Relaxed structures: MnFe6Al5

Films of MnFe6Al5 with (010) faces were cut to different thicknesses. Each has the bulk's composition, and bare surfaces. Indices refer to the conventional cell of the ordered crystal (Cmmm). On the cubic axes of the simpler crystal in which Al and Mn aren't told apart, (010) is of the type {110}. The in-plane lattice was held at the bulk's, and all atoms relaxed.

MnFe6Al5 (Cmmm), spin-polarized, relaxed in r2SCAN (doubtful):
{"group": "Cmmm", "cell": {"a": 4.324, "b": 12.99, "c": 5.421}, "sites": [["Al", "2d", 0, 0, 0.5], ["Al", "4i", 0, 0.3487, 0], ["Al", "4j", 0, 0.3336, 0.5], ["Fe", "4l", 0, 0.5, 0.2769], ["Fe", "8n", 0, 0.1734, 0.2382], ["Mn", "2a", 0, 0, 0]]}

The (010) surface of MnFe6Al5 (Cmmm), 6.0 Å film, spin-polarized, relaxed in PBEsol:
12
Lattice="5.6471 0 0 0 3.9994 0 0 0 16.9863" pbc="T T F"
Al 2.824 0 6.34
Al 0 0 6.403
Fe 1.399 2 6.562
Fe 4.248 2 6.562
Fe 1.382 0 8.493
Fe 4.265 0 8.493
Mn 0 2 8.493
Al 2.824 2 8.493
Fe 1.399 2 10.424
Fe 4.248 2 10.424
Al 0 0 10.583
Al 2.824 0 10.646

The (010) surface of MnFe6Al5 (Cmmm), 6.0 Å film, spin-polarized, relaxed in r2SCAN (doubtful):
12
Lattice="5.4213 0 0 0 4.3241 0 0 0 16.9863" pbc="T T F"
Al 2.711 0 6.091
Al 0 0 6.323
Fe 1.373 2.162 6.387
Fe 4.049 2.162 6.387
Fe 1.43 0 8.493
Fe 3.991 0 8.493
Mn 0 2.162 8.493
Al 2.711 2.162 8.493
Fe 1.373 2.162 10.599
Fe 4.049 2.162 10.599
Al 0 0 10.663
Al 2.711 0 10.895

The (010) surface of MnFe6Al5 (Cmmm), 12.0 Å film, spin-polarized, relaxed in PBEsol:
24
Lattice="5.6471 0 0 0 3.9994 0 0 0 22.9844" pbc="T T F"
Al 0 0 6.342
Al 2.824 0 6.282
Fe 1.409 2 6.603
Fe 4.238 2 6.603
Fe 1.379 0 8.408
Fe 4.268 0 8.408
Mn 0 2 8.542
Al 2.824 2 8.562
Al 0 0 10.466
Al 2.824 0 10.479
Fe 1.387 2 10.481
Fe 4.26 2 10.481
Fe 1.387 0 12.504
Fe 4.26 0 12.504
Al 0 2 12.518
Al 2.824 2 12.506
Mn 0 0 14.442
Al 2.824 0 14.422
Fe 1.379 2 14.577
Fe 4.268 2 14.577
Fe 1.409 0 16.382
Fe 4.238 0 16.382
Al 0 2 16.642
Al 2.824 2 16.703

The (010) surface of MnFe6Al5 (Cmmm), 18.0 Å film, spin-polarized, relaxed in PBEsol:
36
Lattice="5.6471 0 0 0 3.9994 0 0 0 28.9825" pbc="T T F"
Al 0 0 6.339
Al 2.824 0 6.275
Fe 1.411 2 6.605
Fe 4.236 2 6.605
Fe 1.378 0 8.409
Fe 4.269 0 8.409
Mn 0 2 8.544
Al 2.824 2 8.567
Al 0 0 10.48
Al 2.824 0 10.49
Fe 1.385 2 10.472
Fe 4.262 2 10.472
Fe 1.397 0 12.52
Fe 4.25 0 12.52
Al 0 2 12.504
Al 2.824 2 12.497
Mn 0 0 14.491
Al 2.824 0 14.491
Fe 1.381 2 14.491
Fe 4.266 2 14.491
Fe 1.397 0 16.462
Fe 4.25 0 16.462
Al 0 2 16.479
Al 2.824 2 16.486
Al 0 0 18.502
Al 2.824 0 18.493
Fe 1.385 2 18.511
Fe 4.262 2 18.511
Mn 0 2 20.438
Al 2.824 2 20.415
Fe 1.378 0 20.574
Fe 4.269 0 20.574
Fe 1.411 2 22.378
Fe 4.236 2 22.378
Al 0 0 22.643
Al 2.824 0 22.708
